Computed properties of In2B4As3Bi3 (P3m1)

In2B4As3Bi3 was derived from Ga2B4As3Sb3 (P3m1; itself made from BAs by substitution) by replacing Ga by In, then replacing Sb by Bi.

Method
Structure relaxed by r2SCAN in our DFT code. Relaxed separately: PBEsol (our DFT code) and the machine-learned potential PET-OMAD-S.

Computing times, on virtual CPUs of a shared AMD EPYC server
Method | k-points | One run
r2SCAN (our DFT code) | 9×9×2 | 1.9 min on 1 CPU
PBEsol (our DFT code) | 9×9×2 | 58 s on 1 CPU
r2SCAN+SOC (our DFT code) | 9×9×2 | 2.1 min on 2 CPUs
mBEEF (VASP) | 9×9×2 | not given
HSE06 (our DFT code) | 9×9×2 | 85 s on 8 CPUs
PET-OMAD-S | n/a | under 1 s on 1 CPU
One run is the wall time to compute the 12-atom cell from scratch, at fixed geometry with those k-points, plus any analysis of its bands, orbitals and charges, which differs between methods.

Structure
data_In2B4As3Bi3
_symmetry_space_group_name_H-M 'P3m1'
_symmetry_Int_Tables_number 156
_cell_length_a 3.942
_cell_length_b 3.942
_cell_length_c 19.655
_cell_angle_alpha 90
_cell_angle_beta 90
_cell_angle_gamma 120
loop_
_atom_site_label
_atom_site_fract_x
_atom_site_fract_y
_atom_site_fract_z
B1 0.6667 0.3333 0.6899
B2 0.3333 0.6667 0.5526
B3 0 0 0.3916
B4 0.6667 0.3333 0.231
In1 0 0 0.8518
In2 0.3333 0.6667 0.0421
As1 0 0 0.984
As2 0.6667 0.3333 0.7944
As3 0.3333 0.6667 0.6572
Bi1 0 0 0.5125
Bi2 0.6667 0.3333 0.3522
Bi3 0.3333 0.6667 0.1907

Properties
Formation energy (eV/atom): r2SCAN gives 0.383, PBEsol gives 0.465, PET-OMAD-S gives 0.472
Volume per atom (Å³): r2SCAN gives 22.04, PBEsol gives 21.64, PET-OMAD-S gives 21.63
Bulk modulus (GPa): PBEsol gives 71, PET-OMAD-S gives 67
Shear modulus (GPa): PBEsol gives 40, PET-OMAD-S gives 32

It has no band gap in r2SCAN. It has none in HSE06 either.

Stability
At 0 K, r2SCAN finds no imaginary vibration at the zone centre, though PET-OMAD-S finds it unstable, with imaginary vibration in a supercell of 48 atoms (down to 25i cm⁻¹). In r2SCAN it is unstable against its elements.